Relaxed structures: Cu2Al5

The outermost plane of Cu on both faces of a (101) film of Cu2Al5 was replaced by Co, Ni or Pt. The film has 21 atoms in its cell. They relaxed, at the in-plane lattice that an earlier step gave it.

A (101) film of Cu2Al5, about 8 Å thick, relaxed in PBEsol:
21
Lattice="2.797 0 0 -1.3985 13.108 0 0 0 20.9086" pbc="T T F"
Al 1.399 2.005 6.701
Cu 1.399 6.008 7.015
Al 1.399 8.685 7.321
Al 1.399 12.901 7.677
Al 0 4.126 7.826
Al 0 10.686 8.623
Cu 0 7.074 8.684
Al 1.399 1.571 9.383
Cu 1.399 5.233 9.665
Al 1.399 8.481 10.173
Al 1.399 12.51 10.454
Al 0 3.431 10.735
Cu 0 6.679 11.244
Al 0 10.341 11.526
Cu 1.399 4.838 12.225
Al 1.399 1.226 12.285
Al 1.399 7.786 13.083
Al 1.399 12.119 13.231
Al 0 3.226 13.588
Cu 0 5.904 13.894
Al 0 9.907 14.208

A (101) film of Cu2Al5, about 8 Å thick, relaxed in r2SCAN:
21
Lattice="2.797 0 0 -1.3985 13.108 0 0 0 20.9086" pbc="T T F"
Al 1.399 1.972 6.695
Cu 1.399 5.926 7.031
Al 1.399 8.696 7.326
Al 1.399 12.899 7.711
Al 0 4.05 7.872
Al 0 10.689 8.644
Cu 0 7.061 8.654
Al 1.399 1.586 9.381
Cu 1.399 5.223 9.676
Al 1.399 8.488 10.142
Al 1.399 12.51 10.454
Al 0 3.424 10.766
Cu 0 6.689 11.232
Al 0 10.326 11.528
Al 1.399 1.223 12.265
Cu 1.399 4.851 12.254
Al 1.399 7.862 13.037
Al 1.399 12.121 13.197
Al 0 3.216 13.583
Cu 0 5.986 13.878
Al 0 9.94 14.214

A (101) film of Cu2Al5, about 8 Å thick, with Co for the outermost Cu, spin-polarized, relaxed in PBEsol:
21
Lattice="2.797 0 0 -1.3985 13.108 0 0 0 20.5043" pbc="T T F"
Al 1.399 1.887 6.425
Co 1.399 6.04 6.984
Al 1.399 8.502 7.06
Al 0 4.143 7.448
Al 1.399 12.78 7.437
Al 0 10.547 8.405
Cu 0 7.105 8.65
Al 1.399 1.503 9.102
Cu 1.399 5.194 9.377
Al 1.399 8.546 10.072
Al 1.399 12.51 10.252
Al 0 3.366 10.432
Cu 0 6.718 11.127
Al 0 10.409 11.403
Cu 1.399 4.807 11.854
Al 1.399 1.365 12.1
Al 1.399 7.769 13.057
Al 1.399 12.24 13.067
Al 0 3.41 13.444
Co 0 5.872 13.52
Al 0 10.025 14.079

A (101) film of Cu2Al5, about 8 Å thick, with Co for the outermost Cu, spin-polarized, relaxed in r2SCAN (doubtful):
21
Lattice="2.797 0 0 -1.3985 13.108 0 0 0 20.5043" pbc="T T F"
Al 1.399 1.98 6.518
Co 1.399 6.117 6.745
Al 1.399 8.639 7.121
Al 0 4.215 7.512
Al 1.399 12.887 7.49
Al 0 10.65 8.413
Cu 0 7.061 8.539
Al 1.399 1.547 9.19
Cu 1.399 5.206 9.431
Al 1.399 8.507 9.99
Al 1.399 12.51 10.252
Al 0 3.405 10.514
Cu 0 6.706 11.073
Al 0 10.365 11.314
Cu 1.399 4.851 11.965
Al 1.399 1.262 12.091
Al 1.399 7.697 12.993
Al 1.399 12.133 13.014
Al 0 3.273 13.383
Co 0 5.795 13.759
Al 0 9.931 13.986

A (101) film of Cu2Al5, about 8 Å thick, with Ni for the outermost Cu, relaxed in PBEsol:
21
Lattice="2.797 0 0 -1.3985 13.108 0 0 0 20.5043" pbc="T T F"
Al 1.399 1.926 6.444
Ni 1.399 6.028 6.989
Al 1.399 8.546 7.109
Al 1.399 12.816 7.445
Al 0 4.148 7.491
Al 0 10.586 8.416
Cu 0 7.107 8.625
Al 1.399 1.515 9.121
Cu 1.399 5.211 9.402
Al 1.399 8.532 10.06
Al 1.399 12.51 10.252
Al 0 3.38 10.444
Cu 0 6.701 11.102
Al 0 10.396 11.383
Cu 1.399 4.805 11.88
Al 1.399 1.326 12.088
Al 1.399 7.764 13.014
Al 1.399 12.204 13.06
Al 0 3.366 13.395
Ni 0 5.884 13.515
Al 0 9.986 14.06

A (101) film of Cu2Al5, about 8 Å thick, with Ni for the outermost Cu, relaxed in r2SCAN:
21
Lattice="2.797 0 0 -1.3985 13.108 0 0 0 20.5043" pbc="T T F"
Al 1.399 1.902 6.446
Ni 1.399 5.973 6.992
Al 1.399 8.555 7.131
Al 0 4.095 7.524
Al 1.399 12.828 7.479
Al 0 10.602 8.44
Cu 0 7.086 8.606
Al 1.399 1.532 9.127
Cu 1.399 5.195 9.411
Al 1.399 8.54 10.027
Al 1.399 12.51 10.252
Al 0 3.372 10.477
Cu 0 6.717 11.093
Al 0 10.38 11.378
Cu 1.399 4.826 11.898
Al 1.399 1.31 12.064
Al 1.399 7.817 12.98
Al 1.399 12.192 13.025
Al 0 3.357 13.373
Ni 0 5.939 13.512
Al 0 10.01 14.058

A (101) film of Cu2Al5, about 8 Å thick, with Pt for the outermost Cu, relaxed in PBEsol:
21
Lattice="2.797 0 0 -1.3985 13.108 0 0 0 20.5043" pbc="T T F"
Al 1.399 1.834 6.402
Pt 1.399 6.004 6.859
Al 1.399 8.566 7.075
Al 1.399 12.754 7.442
Al 0 4.025 7.466
Al 0 10.553 8.459
Cu 0 7.164 8.678
Al 1.399 1.482 9.082
Cu 1.399 5.208 9.395
Al 1.399 8.56 10.109
Al 1.399 12.51 10.252
Al 0 3.352 10.395
Cu 0 6.704 11.109
Al 0 10.43 11.422
Cu 1.399 4.748 11.826
Al 1.399 1.359 12.046
Al 1.399 7.887 13.039
Al 1.399 12.266 13.063
Al 0 3.346 13.43
Pt 0 5.908 13.645
Al 0 10.078 14.102

A (101) film of Cu2Al5, about 8 Å thick, with Pt for the outermost Cu, relaxed in r2SCAN:
21
Lattice="2.797 0 0 -1.3985 13.108 0 0 0 20.5043" pbc="T T F"
Al 1.399 1.817 6.407
Pt 1.399 5.961 6.852
Al 1.399 8.563 7.102
Al 0 3.987 7.487
Al 1.399 12.772 7.475
Al 0 10.573 8.47
Cu 0 7.14 8.667
Al 1.399 1.497 9.092
Cu 1.399 5.186 9.402
Al 1.399 8.571 10.073
Al 1.399 12.51 10.252
Al 0 3.341 10.431
Cu 0 6.726 11.102
Al 0 10.414 11.412
Cu 1.399 4.772 11.838
Al 1.399 1.339 12.035
Al 1.399 7.925 13.017
Al 1.399 12.248 13.03
Al 0 3.349 13.402
Pt 0 5.951 13.652
Al 0 10.095 14.097
